Relaxed structures: Cu4O3

In Cu4O3, one Cu atom in 16 (4-fold site) was replaced by Zn or Cd. All runs used one cell of 28 atoms, in which the atoms and the lattice relaxed.

Zn substituting for Cu (4-fold site) in Cu4O3 (I41/amd), 1 in 16, spin-polarized, relaxed in r2SCAN:
28
Lattice="-2.8974 -2.9245 -4.9312 -2.8973 -2.9181 4.9271 -5.7988 5.8468 0.004" pbc="T T T"
Cu -5.793 1.442 -3.701
O -2.89 -2.916 -2.604
O -5.798 -2.909 -2.465
O -5.796 2.892 -2.457
O -5.787 -0.007 -2.356
Cu -7.251 -0.039 -1.265
Cu -4.343 -2.892 -1.245
Cu -4.348 0.001 -1.232
Cu -7.247 2.924 -1.23
Cu -4.352 2.893 -1.219
O -8.686 -0.053 -0.139
O -2.908 0.008 -0.108
O -2.899 -2.891 -0.008
O -2.898 2.91 0.001
O -5.789 -2.915 0.123
O -5.805 2.917 0.14
Cu -5.798 -4.38 1.216
Cu -5.796 -1.458 1.231
Cu -2.902 -1.441 1.237
Zn -8.696 1.465 1.233
Cu -5.794 1.463 1.246
Cu -2.899 1.463 1.233
Cu -5.798 4.386 1.235
O -5.803 -0.001 2.339
O -2.907 -2.864 2.602
Cu -4.342 -2.878 3.727
Cu -4.348 0.004 3.697
Cu -7.247 2.927 3.699

Cd substituting for Cu (4-fold site) in Cu4O3 (I41/amd), 1 in 16, spin-polarized, relaxed in r2SCAN:
28
Lattice="-2.8935 -2.9941 -4.9169 -2.8946 -3.003 4.9239 -5.8174 6.0261 -0.0058" pbc="T T T"
Cu -5.809 1.408 -3.694
O -2.881 -2.974 -2.651
O -5.801 -2.927 -2.452
O -5.785 -0.038 -2.355
O -5.808 2.805 -2.401
Cu -4.34 -2.877 -1.26
Cu -7.256 -0.131 -1.286
Cu -4.352 0.012 -1.23
Cu -4.364 2.9 -1.199
Cu -7.261 3.025 -1.233
O -8.694 -0.226 -0.182
O -2.896 -2.781 -0.058
O -2.919 0.062 -0.104
O -2.903 2.951 -0.008
O -5.778 -2.976 0.152
O -5.823 2.998 0.192
Cu -5.795 -4.489 1.195
Cu -5.799 -1.49 1.232
Cu -2.895 -1.384 1.234
Cd -8.708 1.523 1.229
Cu -2.905 1.509 1.229
Cu -5.814 4.522 1.226
Cu -5.804 1.51 1.269
O -5.82 -0.003 2.313
O -2.904 -2.753 2.647
Cu -4.353 0.008 3.691
Cu -7.261 3.021 3.688
Cu -4.342 -2.848 3.75
